Relaxed structures: Si4Ge3Sn

One point defect at a time was put into Si4Ge3Sn: Sn-on-Si antisite (next to 2 Ge and 2 Si); Si vacancy (next to 3 Si and 1 Sn). The perfect cell has 32 atoms. Its lattice was held, and the atoms relaxed.

Si4Ge3Sn (P1), relaxed in r2SCAN (VASP):
32
Lattice="-6.639 -5.9936 -0.0023 -5.4342 1.9979 -6.8383 1.2047 -7.9915 -6.836" pbc="T T T"
Ge -6.073 -7.99 -12.96
Sn -5.4 -5.993 -11.494
Si -9.497 -7.993 -11.047
Si -2.858 -5.995 -11.044
Si -9.007 -9.992 -9.807
Si -2.368 -7.994 -9.805
Si -9.007 -5.996 -9.807
Si -6.708 -9.989 -9.287
Si -6.708 -5.994 -9.287
Si -6.077 -11.988 -8.163
Si -6.077 -7.992 -8.163
Si -6.077 -3.996 -8.163
Ge -3.693 -7.99 -7.743
Ge -10.332 -5.992 -7.746
Ge -3.693 -3.994 -7.743
Ge -3.063 -9.989 -6.426
Ge -3.063 -5.993 -6.426
Ge -9.702 -3.996 -6.428
Ge -3.063 -1.998 -6.426
Ge -7.278 -7.99 -6.124
Ge -0.639 -5.992 -6.121
Ge -7.278 -3.994 -6.124
Sn -6.604 -9.989 -4.658
Sn -6.604 -5.993 -4.658
Sn -6.604 -1.997 -4.658
Si -4.062 -5.995 -4.208
Si -4.062 -1.999 -4.208
Si -3.573 -3.998 -2.969
Si -7.913 -5.994 -2.451
Si -1.274 -3.996 -2.449
Si -0.643 -1.999 -1.325
Ge -4.897 -3.994 -0.907

Si4Ge3Sn (P1), relaxed in PBE (VASP):
32
Lattice="-6.7001 -6.0477 -0.0021 -5.4841 2.0159 -6.9014 1.216 -8.0636 -6.8993" pbc="T T T"
Ge -6.124 -8.061 -13.082
Sn -5.444 -6.047 -11.594
Si -9.58 -8.065 -11.14
Si -2.88 -6.049 -11.138
Si -9.087 -10.083 -9.899
Si -2.387 -8.067 -9.897
Si -9.087 -6.051 -9.899
Si -6.774 -10.079 -9.373
Si -6.774 -6.047 -9.373
Si -6.137 -12.096 -8.247
Si -6.137 -8.064 -8.247
Si -6.137 -4.032 -8.247
Ge -3.73 -8.063 -7.82
Ge -10.43 -6.047 -7.823
Ge -3.73 -4.031 -7.82
Ge -3.094 -10.08 -6.481
Ge -3.094 -6.048 -6.481
Ge -9.795 -4.032 -6.483
Ge -3.094 -2.016 -6.481
Ge -7.34 -8.061 -6.182
Ge -0.64 -6.045 -6.18
Ge -7.34 -4.029 -6.182
Sn -6.66 -10.078 -4.695
Sn -6.66 -6.047 -4.695
Sn -6.66 -2.015 -4.695
Si -4.096 -6.049 -4.239
Si -4.096 -2.017 -4.239
Si -3.603 -4.035 -2.998
Si -7.99 -6.047 -2.474
Si -1.289 -4.031 -2.472
Si -0.653 -2.016 -1.346
Ge -4.946 -4.031 -0.921

A neutral Sn-on-Si antisite (next to 2 Ge and 2 Si) in Si4Ge3Sn (P1), 32-atom cell, relaxed in r2SCAN (VASP):
32
Lattice="-6.639 -5.9936 -0.0023 -5.4342 1.9979 -6.8383 1.2047 -7.9915 -6.836" pbc="T T T"
Ge -6.035 -7.945 -12.964
Sn -5.38 -5.999 -11.441
Si -9.508 -7.976 -11.066
Si -2.838 -5.987 -11.042
Si -9.036 -9.961 -9.825
Si -2.409 -8.017 -9.825
Si -9.002 -6 -9.806
Si -6.75 -9.842 -9.379
Si -6.708 -5.981 -9.263
Sn -6.069 -11.987 -8.171
Si -6.079 -7.958 -8.165
Si -6.074 -3.999 -8.158
Ge -10.332 -5.991 -7.754
Ge -3.697 -7.993 -7.742
Ge -3.695 -3.995 -7.743
Ge -3.014 -9.965 -6.412
Ge -3.112 -5.996 -6.401
Ge -9.666 -4.02 -6.417
Ge -3.079 -1.996 -6.429
Ge -7.296 -8.007 -6.151
Ge -7.26 -4.021 -6.113
Ge -0.73 -5.994 -5.973
Sn -6.606 -6.034 -4.678
Sn -6.618 -1.986 -4.704
Sn -6.608 -9.956 -4.639
Si -4.086 -6.002 -4.185
Si -4.093 -2.015 -4.218
Si -3.534 -4 -2.981
Si -7.968 -6.138 -2.538
Si -1.25 -4.008 -2.438
Si -0.639 -2.028 -1.331
Ge -4.726 -3.993 -0.874

A neutral Sn-on-Si antisite (next to 2 Ge and 2 Si) in Si4Ge3Sn (P1), 32-atom cell, relaxed in PBE (VASP):
32
Lattice="-6.7001 -6.0477 -0.0021 -5.4841 2.0159 -6.9014 1.216 -8.0636 -6.8993" pbc="T T T"
Ge -6.084 -8.015 -13.086
Sn -5.422 -6.054 -11.538
Si -9.591 -8.048 -11.161
Si -2.858 -6.041 -11.136
Si -9.116 -10.051 -9.918
Si -2.429 -8.091 -9.919
Si -9.081 -6.055 -9.898
Si -6.816 -9.926 -9.468
Si -6.774 -6.034 -9.348
Sn -6.13 -12.094 -8.252
Si -6.14 -8.028 -8.248
Si -6.135 -4.035 -8.24
Ge -3.735 -8.065 -7.82
Ge -10.431 -6.045 -7.833
Ge -3.733 -4.03 -7.82
Ge -3.043 -10.054 -6.468
Ge -3.146 -6.05 -6.456
Ge -9.758 -4.057 -6.473
Ge -3.112 -2.013 -6.485
Ge -7.36 -8.081 -6.21
Ge -7.323 -4.06 -6.17
Ge -0.734 -6.048 -6.025
Sn -6.664 -10.044 -4.674
Sn -6.661 -6.092 -4.716
Sn -6.675 -2.004 -4.744
Si -4.128 -2.034 -4.251
Si -4.121 -6.056 -4.215
Si -3.562 -4.037 -3.011
Si -8.046 -6.196 -2.563
Si -1.266 -4.045 -2.461
Si -0.65 -2.048 -1.352
Ge -4.769 -4.028 -0.887

A neutral Si vacancy (next to 3 Si and 1 Sn) in Si4Ge3Sn (P1), 32-atom cell, relaxed in r2SCAN (VASP):
31
Lattice="-6.639 -5.9936 -0.0023 -5.4342 1.9979 -6.8383 1.2047 -7.9915 -6.836" pbc="T T T"
Ge -6.12 -7.874 -13.014
Sn -5.386 -5.752 -11.573
Si -2.835 -5.966 -11.088
Si -9.783 -8.003 -10.964
Si -2.334 -7.994 -9.868
Si -9.001 -9.976 -9.838
Si -9.021 -6.014 -9.845
Si -6.662 -9.972 -9.415
Si -6.708 -6.073 -9.343
Si -5.998 -11.911 -8.251
Si -6.013 -4.105 -8.268
Si -6.046 -8.053 -8.195
Ge -3.649 -8 -7.791
Ge -3.679 -4.07 -7.777
Ge -10.26 -5.949 -7.739
Ge -2.957 -6.002 -6.467
Ge -9.629 -3.961 -6.457
Ge -3.02 -2.052 -6.507
Ge -3.177 -9.977 -6.383
Ge -0.54 -5.491 -6.15
Ge -7.205 -4.073 -6.206
Ge -7.247 -8.554 -6.116
Sn -6.595 -6.244 -4.771
Sn -6.562 -1.962 -4.776
Si -4.044 -6.031 -4.29
Si -4.029 -1.989 -4.304
Si -3.49 -3.998 -3.15
Sn -0.77 -3.97 -2.958
Si -7.863 -5.934 -2.509
Si -0.576 -1.885 -1.359
Ge -4.782 -3.968 -0.997

A neutral Si vacancy (next to 3 Si and 1 Sn) in Si4Ge3Sn (P1), 32-atom cell, relaxed in PBE (VASP):
31
Lattice="-6.7001 -6.0477 -0.0021 -5.4841 2.0159 -6.9014 1.216 -8.0636 -6.8993" pbc="T T T"
Ge -6.173 -7.947 -13.142
Sn -5.433 -5.808 -11.669
Si -2.858 -6.02 -11.18
Si -9.884 -8.077 -11.07
Si -2.349 -8.067 -9.962
Si -9.086 -10.063 -9.931
Si -9.104 -6.072 -9.943
Si -6.732 -10.06 -9.493
Si -6.778 -6.132 -9.424
Si -6.074 -4.141 -8.359
Si -6.06 -12.018 -8.33
Si -6.109 -8.125 -8.269
Ge -3.688 -8.072 -7.872
Ge -3.717 -4.107 -7.851
Ge -10.356 -6.002 -7.818
Ge -3.041 -2.068 -6.563
Ge -2.977 -6.059 -6.523
Ge -9.723 -3.994 -6.512
Ge -3.213 -10.066 -6.44
Ge -7.267 -4.107 -6.268
Ge -7.297 -8.646 -6.151
Ge -0.528 -5.535 -6.193
Sn -6.651 -6.298 -4.808
Sn -6.62 -1.977 -4.808
Si -4.075 -6.085 -4.324
Si -4.061 -2.007 -4.338
Si -3.521 -4.035 -3.182
Sn -0.775 -4.004 -3.016
Si -7.939 -5.985 -2.528
Si -0.585 -1.902 -1.385
Ge -4.831 -4.002 -1.016
